Crystal record: ScSnIO6 (P312)

This crystal was built from GaPbIO6 (P312) by replacing Ga by Sc, then replacing Pb by Sn.

The geometry is from r2SCAN (VASP, 520 eV cutoff) under symmetry constraints. Single-point runs followed with the hybrid HSE06 (VASP). Values from PBEsol (GPAW) follow a separate relaxation.

Computing times, on virtual CPUs of a shared Intel Xeon server
Method | k-points | One run
r2SCAN (VASP) | 5×5×5 | not given
PBEsol (GPAW) | 5×5×5 | 2.2 min on 2 CPUs
mBJ (VASP) | 5×5×5 | not given
MS-B86bl (VASP) | 5×5×5 | not given
HSE06 (VASP) | 3×3×3 | not given
HSE06+BSE (VASP) | 6×6×5 | not given
One run is the wall time to compute the 9-atom cell from scratch, at fixed geometry with those k-points, plus any analysis of its bands, orbitals and charges, which differs between methods. The time of a method with +BSE in its name includes its semilocal bands and screening, but not the run whose gap it borrows.

A machine-learned potential finds that this structure, once disturbed, distorts and gains at least 6 meV per atom. Spin-orbit coupling is left out of the properties listed below, though the crystal holds I. The formation energy's elemental references include the I2 molecule. Optical values are for the mean permittivity over polarisations, from direct transitions, broadened by 0.1 eV or more, and lack excitons, local fields and phonons. They have a k-mesh of their own (8×8×8), which can leave them a few per cent off. For HSE06 they come from the transitions of r2SCAN, all moved by the difference between the direct gaps, which can jump by a few tenths of an eV where that gap changes its k-point or its bands. The onset of absorption is not the band gap. In tests on known crystals, it was typically 23% too low in PBEsol and 8% too low in r2SCAN, but 9% too high with the hybrid HSE06. In tests on transparent crystals, the index at 589 nm was typically 11% too high in PBEsol and 6% too high in r2SCAN, and 3 or 4% off with the hybrid HSE06.

Trigonal, P312 (No. 149), with a = 5.352 Å, c = 4.473 Å
O 6l (0.3306, 0.3298, 0.255)
Sc 1d (1/3, 2/3, 1/2)
I 1f (2/3, 1/3, 1/2)
Sn 1a (0, 0, 0)

Property | Method and value
Band gap (eV) | r2SCAN gives 1.62, HSE06 gives 2.20, PBEsol gives 1.51
Formation energy (eV/atom) | r2SCAN gives −1.671, PBEsol gives −1.582
Volume per atom (Å³) | r2SCAN gives 12.33, PBEsol gives 12.33
Onset of strong absorption (10 per μm), in eV | r2SCAN gives 2.28, HSE06 gives 2.81, PBEsol gives 2.11
Reflectance at 589 nm (%) | r2SCAN gives 24.4, HSE06 gives 20.7, PBEsol gives 29.0

In r2SCAN the gap is nearly direct; the valence edge is mainly O p. In VASP, PBEsol gives a band gap of 1.33 eV (while in GPAW it gives 1.51 eV). The hybrid M05 in the program VASP has no result, as it failed a test of convergence.

At 0 K, PBEsol in the program VASP finds no imaginary vibration at the zone centre, though the machine-learned potential MACE-MPA-0 finds it unstable, with imaginary vibration at the zone centre (down to 125i cm⁻¹).